Relaxed structures: MgCdIn4O8

In MgCdIn4O8, every In atom was replaced by Al or Ga. Each began in the structure of MgCdIn4O8, and the atoms and the lattice relaxed within its symmetry.

MgCdIn4O8 (F-43m), relaxed in r2SCAN:
{"group": "F-43m", "cell": {"a": 9.081}, "sites": [["Cd", "4b", 0, 0, 0.5], ["In", "16e", 0.1244, 0.1244, 0.1244], ["Mg", "4d", 0.25, 0.25, 0.75], ["O", "16e", 0.1183, 0.1183, 0.8817], ["O", "16e", 0.1379, 0.1379, 0.3621]]}

MgCdAl4O8 (F-43m), relaxed in r2SCAN:
{"group": "F-43m", "cell": {"a": 8.242}, "sites": [["Al", "16e", 0.125, 0.125, 0.125], ["Cd", "4b", 0, 0, 0.5], ["Mg", "4d", 0.25, 0.25, 0.75], ["O", "16e", 0.1108, 0.1108, 0.8892], ["O", "16e", 0.1449, 0.1449, 0.3551]]}

MgCdGa4O8 (F-43m), relaxed in r2SCAN:
{"group": "F-43m", "cell": {"a": 8.487}, "sites": [["Cd", "4b", 0, 0, 0.5], ["Ga", "16e", 0.1247, 0.1247, 0.1247], ["Mg", "4d", 0.25, 0.25, 0.75], ["O", "16e", 0.1131, 0.1131, 0.8869], ["O", "16e", 0.1428, 0.1428, 0.3572]]}

MgCdGa4O8 (F-43m), held on the lattice of MgCdIn4O8, relaxed in r2SCAN:
{"group": "F-43m", "cell": {"a": 9.081}, "sites": [["Cd", "4b", 0, 0, 0.5], ["Ga", "16e", 0.125, 0.125, 0.125], ["Mg", "4d", 0.25, 0.25, 0.75], ["O", "16e", 0.1097, 0.1097, 0.8903], ["O", "16e", 0.1445, 0.1445, 0.3555]]}

MgCdGa4O8 (F-43m), held on the lattice of MgCdIn4O8, relaxed in PBEsol:
{"group": "F-43m", "cell": {"a": 9.078}, "sites": [["Cd", "4b", 0, 0, 0.5], ["Ga", "16e", 0.1248, 0.1248, 0.1248], ["Mg", "4d", 0.25, 0.25, 0.75], ["O", "16e", 0.1098, 0.1098, 0.8902], ["O", "16e", 0.1441, 0.1441, 0.3559]]}
